Relaxed structures: MgI2

Sheets with different numbers of (0001) layers were taken from layered MgI2, stacked as in the bulk. Each sheet stands free in vacuum, and its atoms and in-plane lattice relaxed.

MgI2 (P-3m1), relaxed in LDA (SIESTA):
{"group": "P-3m1", "cell": {"a": 4.092, "c": 6.648}, "sites": [["I", "2d", "1/3", "2/3", 0.2518], ["Mg", "1a", 0, 0, 0]]}

A sheet of MgI2 (P-3m1), 1 layer, relaxed in rVV10 (our DFT code):
3
Lattice="4.1913 0 0 -2.0956 3.6297 0 0 0 16.3792" pbc="T T F"
I 2.096 1.21 6.497
Mg 0 0 8.19
I 0 2.42 9.882

A sheet of MgI2 (P-3m1), 1 layer, relaxed in LDA (SIESTA):
3
Lattice="4.0782 0 0 -2.0391 3.5318 0 0 0 16.3792" pbc="T T F"
I 2.039 1.177 6.511
Mg 0 0 8.19
I 0 2.355 9.868

A sheet of MgI2 (P-3m1), 2 layers, relaxed in rVV10 (our DFT code):
6
Lattice="4.192 0 0 -2.096 3.6304 0 0 0 23.1936" pbc="T T F"
I 2.096 1.21 6.487
Mg 0 0 8.178
I 0 2.42 9.871
I 2.096 1.21 13.323
Mg 0 0 15.015
I 0 2.42 16.706

A sheet of MgI2 (P-3m1), 2 layers, relaxed in LDA (SIESTA):
6
Lattice="4.0853 0 0 -2.0427 3.538 0 0 0 23.1936" pbc="T T F"
I 2.043 1.179 6.595
Mg 0 0 8.271
I 0 2.359 9.947
I 2.043 1.179 13.247
Mg 0 0 14.923
I 0 2.359 16.598

A sheet of MgI2 (P-3m1), 3 layers, relaxed in rVV10 (our DFT code):
9
Lattice="4.1923 0 0 -2.0961 3.6306 0 0 0 30.008" pbc="T T F"
I 2.096 1.21 6.48
Mg 0 0 8.171
I 0 2.42 9.863
I 2.096 1.21 13.313
Mg 0 0 15.004
I 0 2.42 16.695
I 2.096 1.21 20.145
Mg 0 0 21.837
I 0 2.42 23.528

A sheet of MgI2 (P-3m1), 3 layers, relaxed in LDA (SIESTA):
9
Lattice="4.0869 0 0 -2.0435 3.5394 0 0 0 30.008" pbc="T T F"
I 2.043 1.18 6.679
Mg 0 0 8.355
I 0 2.36 10.03
I 2.043 1.18 13.328
Mg 0 0 15.004
I 0 2.36 16.68
I 2.043 1.18 19.978
Mg 0 0 21.654
I 0 2.36 23.329
